W2MoRh (R-3m)

This crystal was derived from W2MoCo (R-3m; itself made from Mo by substitution) by replacing Co by Rh.

How was it computed?
Our DFT code relaxed the cell in r2SCAN, with our DFT code's soft PAW datasets, plane waves to 500 eV, Gaussian smearing of 0.1 eV. That geometry also served for the hybrid HSE06 (our DFT code). A copy was also relaxed with PBEsol (our DFT code) and the machine-learned potential MACE-MPA-0.

Computing times, on virtual CPUs of a shared AMD EPYC server
Method | k-points | One run
r2SCAN (our DFT code) | 15×15×15 | 89 s on 1 CPU
r2SCAN (VASP) | 15×15×15 | not given
PBEsol (our DFT code) | 15×15×15 | 72 s on 1 CPU
HSE06 (our DFT code) | 12×12×12 | 2.1 min on 12 CPUs
MACE-MPA-0 | n/a | under 1 s on 1 CPU
One run is the wall time to compute the 4-atom cell from scratch, at fixed geometry with those k-points, plus any analysis of its bands, orbitals and charges, which differs between methods.

A machine-learned potential finds that this structure, once disturbed, distorts and gains at least 202 meV per atom. The Fermi velocity is from interpolated bands, which at times puts it 10 to 20% too low. HSE06 tends to make a metal's bands too wide and its moments too large, so a GGA is often nearer to measurement. The density of states is a broadened average over interpolated bands, and can be 20% or more from the value at the Fermi level itself.

Where are the atoms?
Trigonal, R-3m (No. 166, hexagonal axes), with a = 2.755 Å, c = 28.255 Å
Rh 3a (0, 0, 0)
Mo 3b (0, 0, 1/2)
W 6c (0, 0, 0.2540)

What is known of its stability?
At 0 K, PBEsol finds it unstable, with imaginary vibration at the zone centre (down to 44i cm⁻¹). In r2SCAN it is unstable against its elements.

What does the calculation predict?
Formation energy (eV/atom): r2SCAN gives 0.263, PBEsol gives 0.218, MACE-MPA-0 gives 0.213
Volume per atom (Å³): r2SCAN gives 15.48, PBEsol gives 15.23, MACE-MPA-0 gives 15.73
Density of states at E_F (states/eV per atom): r2SCAN gives 1.05, HSE06 gives 0.86, PBEsol gives 1.12
Highest phonon at Γ (cm⁻¹): PBEsol gives 227, MACE-MPA-0 gives 151
Mean Fermi velocity (10⁵ m/s): r2SCAN gives 4.1, HSE06 gives 4.7, PBEsol gives 3.9

It has no band gap in r2SCAN, and the states at the Fermi level are mainly W d, Rh d and Mo d. It has none in HSE06 either.